Relaxed structures: Pt3Fe

In Pt3Fe, every Pt atom was replaced by Co or Pd. Each began in the structure of Pt3Fe, and the atoms and the lattice relaxed within its symmetry.

Co3Fe (P4/mmm), spin-polarized, not the ground state, relaxed in PBE:
{"group": "P4/mmm", "cell": {"a": 3.515, "c": 7.049}, "sites": [["Co", "1c", 0.5, 0.5, 0], ["Co", "1d", 0.5, 0.5, 0.5], ["Co", "4i", 0, 0.5, 0.2532], ["Fe", "1a", 0, 0, 0], ["Fe", "1b", 0, 0, 0.5]]}

Pd3Fe (P4/mmm), spin-polarized, not the ground state, relaxed in PBE:
{"group": "P4/mmm", "cell": {"a": 3.902, "c": 3.863}, "sites": [["Fe", "1a", 0, 0, 0], ["Pd", "1c", 0.5, 0.5, 0], ["Pd", "2e", 0, 0.5, 0.5]]}

Co3Fe (P4/mmm), held on the lattice of Pt3Fe, spin-polarized, relaxed in PBE:
{"group": "P4/mmm", "cell": {"a": 3.921, "c": 7.756}, "sites": [["Co", "1c", 0.5, 0.5, 0], ["Co", "1d", 0.5, 0.5, 0.5], ["Co", "4i", 0, 0.5, 0.2439], ["Fe", "1a", 0, 0, 0], ["Fe", "1b", 0, 0, 0.5]]}
